Relaxed structures: Sn2GeSi

Biaxial strain was applied to Sn2GeSi in the (001) plane. Positive strain is tensile. Indices refer to the conventional cell of the ordered crystal (Pmm2). On the tetragonal axes of the simpler crystal in which Ge and Sn aren't told apart, (001) is of the type {001}. The atoms and the rest of the lattice relaxed, so that the only stress is the imposed one.

Sn2GeSi (Pmm2), relaxed in LDA:
{"group": "Pmm2", "cell": {"a": 4.193, "b": 4.253, "c": 6.035}, "sites": [["Ge", "1a", 0, 0, 0.5209], ["Si", "1c", 0.5, 0, 0.7342], ["Sn", "1b", 0, 0.5, 0.269], ["Sn", "1d", 0.5, 0.5, 0.976]]}

Sn2GeSi (Pmm2), -2% biaxial strain in the (001) plane, relaxed in LDA:
{"group": "Pmm2", "cell": {"a": 4.109, "b": 4.168, "c": 6.145}, "sites": [["Ge", "1a", 0, 0, 0.5211], ["Si", "1c", 0.5, 0, 0.734], ["Sn", "1b", 0, 0.5, 0.269], ["Sn", "1d", 0.5, 0.5, 0.976]]}

Sn2GeSi (Pmm2), -1% biaxial strain in the (001) plane, relaxed in LDA:
{"group": "Pmm2", "cell": {"a": 4.151, "b": 4.21, "c": 6.09}, "sites": [["Ge", "1a", 0, 0, 0.5209], ["Si", "1c", 0.5, 0, 0.7341], ["Sn", "1b", 0, 0.5, 0.269], ["Sn", "1d", 0.5, 0.5, 0.976]]}

Sn2GeSi (Pmm2), +1% biaxial strain in the (001) plane, relaxed in LDA:
{"group": "Pmm2", "cell": {"a": 4.235, "b": 4.295, "c": 5.98}, "sites": [["Ge", "1a", 0, 0, 0.5209], ["Si", "1c", 0.5, 0, 0.7343], ["Sn", "1b", 0, 0.5, 0.269], ["Sn", "1d", 0.5, 0.5, 0.9758]]}

Sn2GeSi (Pmm2), +2% biaxial strain in the (001) plane, relaxed in LDA:
{"group": "Pmm2", "cell": {"a": 4.277, "b": 4.338, "c": 5.922}, "sites": [["Ge", "1a", 0, 0, 0.5209], ["Si", "1c", 0.5, 0, 0.7343], ["Sn", "1b", 0, 0.5, 0.269], ["Sn", "1d", 0.5, 0.5, 0.9757]]}

Sn2GeSi (Pmm2), +2% biaxial strain in the (001) plane, other dimensions held, relaxed in LDA:
{"group": "Pmm2", "cell": {"a": 4.277, "b": 4.338, "c": 6.035}, "sites": [["Ge", "1a", 0, 0, 0.5205], ["Si", "1c", 0.5, 0, 0.7346], ["Sn", "1b", 0, 0.5, 0.2687], ["Sn", "1d", 0.5, 0.5, 0.9762]]}
